Relaxed structures: CsKZn2As2

Films of CsKZn2As2 with (11-20) faces were cut to different thicknesses. Each has the bulk's composition, and bare surfaces. The in-plane lattice was held at the bulk's, and all atoms relaxed.

CsKZn2As2 (P-3m1), relaxed in HSE06:
{"group": "P-3m1", "cell": {"a": 4.26, "c": 11.077}, "sites": [["As", "2d", "1/3", "2/3", 0.7338], ["Cs", "1a", 0, 0, 0], ["K", "1b", 0, 0, 0.5], ["Zn", "2d", "1/3", "2/3", 0.2682]]}

The (11-20) surface of CsKZn2As2 (P-3m1), 4.2 Å film, relaxed in HSE06:
12
Lattice="11.0792 0 0 0 7.3784 0 0 0 15.1036" pbc="T T F"
Cs 0 3.689 5.017
As 2.809 1.721 6.188
As 8.27 5.657 6.188
K 5.54 3.689 6.339
Zn 8.531 0.278 7.333
Zn 2.548 7.101 7.333
Zn 2.548 3.412 7.771
Zn 8.531 3.967 7.771
K 5.54 0 8.764
As 8.27 1.968 8.916
As 2.809 5.41 8.916
Cs 0 0 10.087

The (11-20) surface of CsKZn2As2 (P-3m1), 4.2 Å film, relaxed in PBEsol:
12
Lattice="10.8645 0 0 0 7.2871 0 0 0 15.1036" pbc="T T F"
Cs 0 3.644 5.424
As 2.811 1.406 6.208
As 8.053 5.881 6.208
K 5.432 3.644 6.416
Zn 8.288 0.611 7.282
Zn 2.577 6.676 7.282
Zn 2.577 3.033 7.821
Zn 8.288 4.255 7.821
K 5.432 0 8.687
As 8.053 2.238 8.895
As 2.811 5.049 8.895
Cs 0 0 9.68

The (11-20) surface of CsKZn2As2 (P-3m1), 4.2 Å film, relaxed in r2SCAN:
12
Lattice="11.0286 0 0 0 7.3233 0 0 0 15.1036" pbc="T T F"
Cs 0 3.662 5.391
As 2.867 1.393 6.221
As 8.161 5.93 6.221
K 5.514 3.662 6.387
Zn 8.389 0.626 7.287
Zn 2.639 6.697 7.287
Zn 2.639 3.036 7.816
Zn 8.389 4.287 7.816
K 5.514 0 8.717
As 8.161 2.268 8.883
As 2.867 5.055 8.883
Cs 0 0 9.712

The (11-20) surface of CsKZn2As2 (P-3m1), 6.3 Å film, relaxed in HSE06:
18
Lattice="11.0792 0 0 0 7.3784 0 0 0 17.2072" pbc="T T F"
Cs 0 3.689 5.926
As 2.937 1.478 6.299
As 8.142 5.9 6.299
K 5.54 3.689 6.353
Zn 8.148 0.705 7.04
Zn 2.931 6.673 7.04
Cs 0 0 8.604
K 5.54 0 8.604
Zn 2.903 2.212 8.604
As 8.164 2.52 8.604
As 2.915 4.858 8.604
Zn 8.177 5.166 8.604
Zn 8.148 0.705 10.167
Zn 2.931 6.673 10.167
As 2.937 1.478 10.908
K 5.54 3.689 10.854
As 8.142 5.9 10.908
Cs 0 3.689 11.282

The (11-20) surface of CsKZn2As2 (P-3m1), 6.3 Å film, relaxed in PBEsol:
18
Lattice="10.8645 0 0 0 7.2871 0 0 0 17.2072" pbc="T T F"
Cs 0 3.644 6.045
As 2.885 1.423 6.315
As 7.98 5.864 6.315
K 5.432 3.644 6.394
Zn 7.998 0.74 7.075
Zn 2.867 6.547 7.075
Cs 0 0 8.604
K 5.432 0 8.604
Zn 2.851 2.13 8.604
As 8.043 2.565 8.604
As 2.822 4.722 8.604
Zn 8.013 5.158 8.604
Zn 7.998 0.74 10.133
Zn 2.867 6.547 10.133
K 5.432 3.644 10.814
As 2.885 1.423 10.892
As 7.98 5.864 10.892
Cs 0 3.644 11.163

The (11-20) surface of CsKZn2As2 (P-3m1), 6.3 Å film, relaxed in r2SCAN:
18
Lattice="11.0286 0 0 0 7.3233 0 0 0 17.2072" pbc="T T F"
Cs 0 3.662 5.959
As 2.941 1.412 6.317
As 8.088 5.911 6.317
K 5.514 3.662 6.352
Zn 8.103 0.751 7.065
Zn 2.926 6.572 7.065
Cs 0 0 8.604
K 5.514 0 8.604
Zn 2.905 2.153 8.604
As 8.128 2.564 8.604
As 2.9 4.76 8.604
Zn 8.124 5.171 8.604
Zn 8.103 0.751 10.142
Zn 2.926 6.572 10.142
As 2.941 1.412 10.891
K 5.514 3.662 10.855
As 8.088 5.911 10.891
Cs 0 3.662 11.249

The (11-20) surface of CsKZn2As2 (P-3m1), 8.4 Å film, relaxed in HSE06:
24
Lattice="11.0792 0 0 0 7.3784 0 0 0 19.3108" pbc="T T F"
Cs 0 3.689 5.776
As 2.909 1.48 6.278
K 5.54 3.689 6.255
As 8.17 5.898 6.278
Zn 8.126 0.676 7.073
Zn 2.953 6.703 7.073
Zn 2.923 2.407 8.492
Zn 8.156 4.971 8.492
As 8.12 2.454 8.613
As 2.959 4.925 8.613
Cs 0 0 8.717
K 5.54 0 8.796
K 5.54 3.689 10.514
Cs 0 3.689 10.594
As 2.959 1.236 10.698
As 8.12 6.143 10.698
Zn 8.156 1.282 10.819
Zn 2.923 6.096 10.819
Zn 2.953 3.014 12.237
Zn 8.126 4.365 12.237
As 8.17 2.209 13.033
As 2.909 5.169 13.033
K 5.54 0 13.056
Cs 0 0 13.535

The (11-20) surface of CsKZn2As2 (P-3m1), 8.4 Å film, relaxed in PBEsol:
24
Lattice="10.8645 0 0 0 7.2871 0 0 0 19.3108" pbc="T T F"
Cs 0 3.644 5.924
As 2.859 1.443 6.315
K 5.432 3.644 6.322
As 8.006 5.844 6.315
Zn 7.975 0.7 7.099
Zn 2.889 6.587 7.099
Zn 2.863 2.335 8.519
Zn 8.001 4.952 8.519
As 7.981 2.469 8.619
As 2.884 4.818 8.619
Cs 0 0 8.73
K 5.432 0 8.793
K 5.432 3.644 10.518
Cs 0 3.644 10.58
As 2.884 1.175 10.692
As 7.981 6.112 10.692
Zn 8.001 1.309 10.792
Zn 2.863 5.978 10.792
Zn 2.889 2.944 12.212
Zn 7.975 4.343 12.212
K 5.432 0 12.989
As 8.006 2.201 12.996
As 2.859 5.086 12.996
Cs 0 0 13.386

The (11-20) surface of CsKZn2As2 (P-3m1), 8.4 Å film, relaxed in r2SCAN:
24
Lattice="11.0286 0 0 0 7.3233 0 0 0 19.3108" pbc="T T F"
Cs 0 3.662 5.825
As 2.91 1.428 6.312
K 5.514 3.662 6.279
As 8.118 5.896 6.312
Zn 8.088 0.715 7.092
Zn 2.94 6.608 7.092
Zn 2.923 2.355 8.509
Zn 8.105 4.968 8.509
As 8.07 2.478 8.618
As 2.959 4.846 8.618
Cs 0 0 8.725
K 5.514 0 8.764
K 5.514 3.662 10.547
Cs 0 3.662 10.586
As 2.959 1.184 10.693
As 8.07 6.139 10.693
Zn 8.105 1.307 10.802
Zn 2.923 6.016 10.802
Zn 2.94 2.947 12.219
Zn 8.088 4.377 12.219
K 5.514 0 13.032
As 8.118 2.234 12.999
As 2.91 5.089 12.999
Cs 0 0 13.485

The (11-20) surface of CsKZn2As2 (P-3m1), 10.5 Å film, relaxed in HSE06:
30
Lattice="11.0792 0 0 0 7.3784 0 0 0 21.4144" pbc="T T F"
Cs 0 3.689 5.786
As 2.921 1.451 6.269
K 5.54 3.689 6.283
As 8.158 5.927 6.269
Zn 8.118 0.709 7.059
Zn 2.962 6.669 7.059
Zn 2.931 2.366 8.494
Zn 8.148 5.012 8.494
Cs 0 0 8.576
As 8.126 2.492 8.605
As 2.953 4.886 8.605
K 5.54 0 8.708
Zn 8.137 1.18 10.707
As 2.953 1.276 10.707
Cs 0 3.689 10.707
K 5.54 3.689 10.707
As 8.126 6.102 10.707
Zn 2.942 6.198 10.707
K 5.54 0 12.706
Cs 0 0 12.839
As 8.126 2.492 12.809
As 2.953 4.886 12.809
Zn 2.931 2.366 12.92
Zn 8.148 5.012 12.92
Zn 8.118 0.709 14.355
Zn 2.962 6.669 14.355
As 2.921 1.451 15.145
K 5.54 3.689 15.132
As 8.158 5.927 15.145
Cs 0 3.689 15.629

The (11-20) surface of CsKZn2As2 (P-3m1), 10.5 Å film, relaxed in PBEsol:
30
Lattice="10.8645 0 0 0 7.2871 0 0 0 21.4144" pbc="T T F"
Cs 0 3.644 5.947
As 2.865 1.417 6.308
As 8 5.87 6.308
K 5.432 3.644 6.353
Zn 7.971 0.723 7.105
Zn 2.893 6.564 7.105
Zn 2.872 2.306 8.517
Zn 7.993 4.981 8.517
Cs 0 0 8.633
As 7.988 2.496 8.634
As 2.877 4.791 8.634
K 5.432 0 8.727
As 2.895 1.242 10.707
Zn 7.983 1.186 10.707
Cs 0 3.644 10.707
K 5.432 3.644 10.707
As 7.969 6.045 10.707
Zn 2.881 6.101 10.707
K 5.432 0 12.688
Cs 0 0 12.781
As 7.988 2.496 12.78
As 2.877 4.791 12.78
Zn 2.872 2.306 12.897
Zn 7.993 4.981 12.897
Zn 7.971 0.723 14.309
Zn 2.893 6.564 14.309
As 2.865 1.417 15.107
K 5.432 3.644 15.062
As 8 5.87 15.107
Cs 0 3.644 15.467

The (11-20) surface of CsKZn2As2 (P-3m1), 10.5 Å film, relaxed in r2SCAN:
30
Lattice="11.0286 0 0 0 7.3233 0 0 0 21.4144" pbc="T T F"
Cs 0 3.662 5.839
As 2.918 1.407 6.304
K 5.514 3.662 6.302
As 8.11 5.916 6.304
Zn 8.082 0.735 7.091
Zn 2.947 6.588 7.091
Zn 2.93 2.324 8.511
Zn 8.099 5 8.511
Cs 0 0 8.613
As 8.081 2.504 8.623
As 2.948 4.819 8.623
K 5.514 0 8.698
As 2.963 1.245 10.707
Zn 8.081 1.191 10.707
Cs 0 3.662 10.707
K 5.514 3.662 10.707
Zn 2.947 6.132 10.707
As 8.065 6.079 10.707
K 5.514 0 12.716
Cs 0 0 12.802
As 8.081 2.504 12.791
As 2.948 4.819 12.791
Zn 2.93 2.324 12.903
Zn 8.099 5 12.903
Zn 8.082 0.735 14.323
Zn 2.947 6.588 14.323
As 2.918 1.407 15.11
K 5.514 3.662 15.112
As 8.11 5.916 15.11
Cs 0 3.662 15.575
